Relaxed structures: La3AlC

Biaxial strain was applied to La3AlC in the (001) plane. Positive strain is tensile. Indices refer to the conventional cell of the ordered crystal (Pm-3m). The atoms and the rest of the lattice relaxed, so that the only stress is the imposed one.

La3AlC (Pm-3m), -3% biaxial strain in the (001) plane, relaxed in PBE (VASP):
{"group": "P4/mmm", "cell": {"a": 5.046, "c": 5.291}, "sites": [["Al", "1a", 0, 0, 0], ["C", "1d", 0.5, 0.5, 0.5], ["La", "1c", 0.5, 0.5, 0], ["La", "2e", 0, 0.5, 0.5]]}

La3AlC (Pm-3m), -1.5% biaxial strain in the (001) plane, relaxed in PBE (VASP):
{"group": "P4/mmm", "cell": {"a": 5.124, "c": 5.248}, "sites": [["Al", "1a", 0, 0, 0], ["C", "1d", 0.5, 0.5, 0.5], ["La", "1c", 0.5, 0.5, 0], ["La", "2e", 0, 0.5, 0.5]]}

La3AlC (Pm-3m), +1.5% biaxial strain in the (001) plane, relaxed in PBE (VASP):
{"group": "P4/mmm", "cell": {"a": 5.281, "c": 5.159}, "sites": [["Al", "1a", 0, 0, 0], ["C", "1d", 0.5, 0.5, 0.5], ["La", "1c", 0.5, 0.5, 0], ["La", "2e", 0, 0.5, 0.5]]}

La3AlC (Pm-3m), +3% biaxial strain in the (001) plane, relaxed in PBE (VASP):
{"group": "P4/mmm", "cell": {"a": 5.359, "c": 5.115}, "sites": [["Al", "1a", 0, 0, 0], ["C", "1d", 0.5, 0.5, 0.5], ["La", "1c", 0.5, 0.5, 0], ["La", "2e", 0, 0.5, 0.5]]}

La3AlC (Pm-3m), +3% biaxial strain in the (001) plane, other dimensions held, relaxed in PBE (VASP):
{"group": "P4/mmm", "cell": {"a": 5.359, "c": 5.202}, "sites": [["Al", "1a", 0, 0, 0], ["C", "1d", 0.5, 0.5, 0.5], ["La", "1c", 0.5, 0.5, 0], ["La", "2e", 0, 0.5, 0.5]]}
